Relaxed structures: SnS2

Shear strain was applied to SnS2 between [1-100] and [0001]. The strain is the decrease of the right angle between them, in hundredths of a radian. Only the atoms relaxed in the strained cells.

SnS2 (P-3m1), relaxed in LDA (GPAW):
{"group": "P-3m1", "cell": {"a": 3.627, "c": 5.695}, "sites": [["S", "2d", "1/3", "2/3", 0.2573], ["Sn", "1a", 0, 0, 0]]}

SnS2 (P-3m1), relaxed in HSE06+D3(BJ) (VASP):
{"group": "P-3m1", "cell": {"a": 3.621, "c": 5.723}, "sites": [["S", "2d", "1/3", "2/3", 0.2534], ["Sn", "1a", 0, 0, 0]]}

SnS2 (P-3m1), +0.75% shear strain between [1-100] and [0001], relaxed in r2SCAN+D3(BJ) (VASP):
{"group": "C2/m", "cell": {"a": 6.336, "b": 3.658, "c": 5.945, "beta": 90.43}, "sites": [["S", "4i", 0.1681, 0.5, 0.2459], ["Sn", "2a", 0, 0, 0]]}

SnS2 (P-3m1), +0.75% shear strain between [1-100] and [0001], relaxed in rev-vdW-DF2 (VASP):
{"group": "C2/m", "cell": {"a": 6.386, "b": 3.687, "c": 5.862, "beta": 90.43}, "sites": [["S", "4i", 0.168, 0.5, 0.253], ["Sn", "2a", 0, 0, 0]]}

SnS2 (P-3m1), +0.75% shear strain between [1-100] and [0001], relaxed in LDA (GPAW):
{"group": "C2/m", "cell": {"a": 6.283, "b": 3.627, "c": 5.695, "beta": 90.43}, "sites": [["S", "4i", 0.1681, 0.5, 0.2572], ["Sn", "2a", 0, 0, 0]]}

SnS2 (P-3m1), +0.75% shear strain between [1-100] and [0001], relaxed in HSE06+D3(BJ) (VASP):
{"group": "C2/m", "cell": {"a": 6.273, "b": 3.622, "c": 5.727, "beta": 90.43}, "sites": [["S", "4i", 0.168, 0.5, 0.2533], ["Sn", "2a", 0, 0, 0]]}

SnS2 (P-3m1), +1.5% shear strain between [1-100] and [0001], relaxed in r2SCAN+D3(BJ) (VASP):
{"group": "C2/m", "cell": {"a": 6.337, "b": 3.658, "c": 5.945, "beta": 90.86}, "sites": [["S", "4i", 0.1696, 0.5, 0.246], ["Sn", "2a", 0, 0, 0]]}

SnS2 (P-3m1), +1.5% shear strain between [1-100] and [0001], relaxed in rev-vdW-DF2 (VASP):
{"group": "C2/m", "cell": {"a": 6.387, "b": 3.687, "c": 5.862, "beta": 90.86}, "sites": [["S", "4i", 0.1695, 0.5, 0.253], ["Sn", "2a", 0, 0, 0]]}

SnS2 (P-3m1), +1.5% shear strain between [1-100] and [0001], relaxed in LDA (GPAW):
{"group": "C2/m", "cell": {"a": 6.283, "b": 3.627, "c": 5.695, "beta": 90.86}, "sites": [["S", "4i", 0.1695, 0.5, 0.2572], ["Sn", "2a", 0, 0, 0]]}

SnS2 (P-3m1), +1.5% shear strain between [1-100] and [0001], relaxed in HSE06+D3(BJ) (VASP):
{"group": "C2/m", "cell": {"a": 6.273, "b": 3.622, "c": 5.727, "beta": 90.86}, "sites": [["S", "4i", 0.1695, 0.5, 0.2533], ["Sn", "2a", 0, 0, 0]]}

SnS2 (P-3m1), +2.25% shear strain between [1-100] and [0001], relaxed in r2SCAN+D3(BJ) (VASP):
{"group": "C2/m", "cell": {"a": 6.337, "b": 3.658, "c": 5.945, "beta": 91.29}, "sites": [["S", "4i", 0.1712, 0.5, 0.246], ["Sn", "2a", 0, 0, 0]]}

SnS2 (P-3m1), +2.25% shear strain between [1-100] and [0001], relaxed in rev-vdW-DF2 (VASP):
{"group": "C2/m", "cell": {"a": 6.387, "b": 3.687, "c": 5.863, "beta": 91.29}, "sites": [["S", "4i", 0.1709, 0.5, 0.253], ["Sn", "2a", 0, 0, 0]]}

SnS2 (P-3m1), +2.25% shear strain between [1-100] and [0001], relaxed in LDA (GPAW):
{"group": "C2/m", "cell": {"a": 6.283, "b": 3.627, "c": 5.696, "beta": 91.29}, "sites": [["S", "4i", 0.1709, 0.5, 0.2573], ["Sn", "2a", 0, 0, 0]]}

SnS2 (P-3m1), +2.25% shear strain between [1-100] and [0001], relaxed in r2SCAN+rVV10 (VASP):
{"group": "C2/m", "cell": {"a": 6.334, "b": 3.657, "c": 5.963, "beta": 91.29}, "sites": [["S", "4i", 0.1712, 0.5, 0.2457], ["Sn", "2a", 0, 0, 0]]}

SnS2 (P-3m1), +2.25% shear strain between [1-100] and [0001], relaxed in HSE06+D3(BJ) (VASP):
{"group": "C2/m", "cell": {"a": 6.273, "b": 3.622, "c": 5.727, "beta": 91.29}, "sites": [["S", "4i", 0.1708, 0.5, 0.2533], ["Sn", "2a", 0, 0, 0]]}
